Crystal record: AuCuIn2Sn6 (C2)

The starting structure is that of AuSn4 (Aea2), with 1/2 of the Au replaced by Cu and 1/4 of the Sn replaced by In in one ordered arrangement.

We optimised the atoms and lattice with plane-wave PBEsol in GPAW, keeping the symmetry. For comparison we relaxed it with the machine-learned potential PET-OMat-S.

Computing times, on virtual CPUs of a shared server
Method | k-points | One run
PBEsol (GPAW) | 5×5×5 | 2.6 min on 8 CPUs
r2SCAN (VASP) | 5×5×5 | not given
PET-OMat-S | n/a | under 1 s on 1 CPU
One run is the wall time to compute the 10-atom cell from scratch, at fixed geometry with those k-points, plus any analysis of its bands, orbitals and charges, which differs between methods.

The density of states is a broadened average over interpolated bands, and can be 20% or more from the value at the Fermi level itself.

Monoclinic, C2 (No. 5), with a = 6.486 Å, b = 11.691 Å, c = 6.289 Å, β = 91.7°
Cu 2a (0, 0.9903, 0)
In 4c (0.164, 0.1225, 0.679)
Sn 4c (0.321, 0.1195, 0.162), 4c (0.163, 0.8613, 0.324), 4c (0.179, 0.3655, 0.163)
Au 2b (0, 0.4916, 1/2)

Property | Method and value
Formation energy (eV/atom) | PBEsol gives −0.075, PET-OMat-S gives −0.055
Volume per atom (Å³) | PBEsol gives 23.83, PET-OMat-S gives 25.33
Bulk modulus (GPa) | PET-OMat-S gives 48
Density of states at E_F (states/eV per atom) | PBEsol gives 0.41

It has no band gap in PBEsol. With 7×7×6 k-points in place of 5×5×5, PBEsol gives a density of states at E_F of 0.37 states/eV per atom.

At 0 K, PET-OMat-S finds no imaginary vibration in a supercell of 80 atoms.